Orthorhombic PbN3Br from first principles

The starting structure is a calculated one from the Open Quantum Materials Database.

We optimised the atoms and lattice with plane-wave r2SCAN in our DFT code, keeping the symmetry. For comparison we relaxed it with the hybrid HSE06 (our DFT code) and PBEsol (our DFT code).

Computing times, on virtual CPUs of a shared AMD EPYC server
Method | k-points | One run
r2SCAN (our DFT code) | 3×5×2 | 47 s on 1 CPU
r2SCAN (VASP) | 3×5×2 | not given
PBEsol (our DFT code) | 3×5×2 | 30 s on 1 CPU
r2SCAN+rVV10 (our DFT code) | 3×5×2 | 28 s on 1 CPU
HSE06 (our DFT code) | 3×5×2 | 78 s on 2 CPUs
HISS (our DFT code) | 2×4×2 | 73 s on 2 CPUs
One run is the wall time to compute the 20-atom cell from scratch, at fixed geometry with those k-points, plus any analysis of its bands, orbitals and charges, which differs between methods. Semilocal runs correct the energies, forces and stresses of HISS (our DFT code) for a coarse k-mesh, and a single run's time leaves them out.

Spin-orbit coupling is left out of the properties listed below, though the crystal holds Pb. The formation energy's elemental references include the Br2 molecule.

data_PbN3Br
_symmetry_space_group_name_H-M 'Pnma'
_symmetry_Int_Tables_number 62
_cell_length_a 7.946
_cell_length_b 4.262
_cell_length_c 11.266
_cell_angle_alpha 90
_cell_angle_beta 90
_cell_angle_gamma 90
loop_
_atom_site_label
_atom_site_fract_x
_atom_site_fract_y
_atom_site_fract_z
N1 0.002 0.25 0.1045
N2 0.0698 0.25 0.1991
N3 0.138 0.25 0.2895
Br1 0.1485 0.25 0.5982
Pb1 0.2279 0.25 0.9314

Pb has 2 Br at 3.01 and 5 N at 2.65 to 2.87 Å.

At 0 K, PBEsol finds no imaginary vibration at the zone centre.

Property | Method and value
Band gap (eV) | r2SCAN gives 2.98, HSE06 gives 3.74, PBEsol gives 2.49
Formation energy (eV/atom) | r2SCAN gives −0.067, HSE06 gives 0.077, PBEsol gives −0.069
Volume per atom (Å³) | r2SCAN gives 19.08, HSE06 gives 20.20, PBEsol gives 18.47
Bulk modulus (GPa) | PBEsol gives 32
Harmonic-mean electron mass (m_e) | PBEsol gives 0.611
Harmonic-mean hole mass (m_e) | r2SCAN gives 0.77, PBEsol gives 0.71

In r2SCAN the gap is indirect; the valence edge is mainly N p; the conduction edge is mainly Pb p and N p.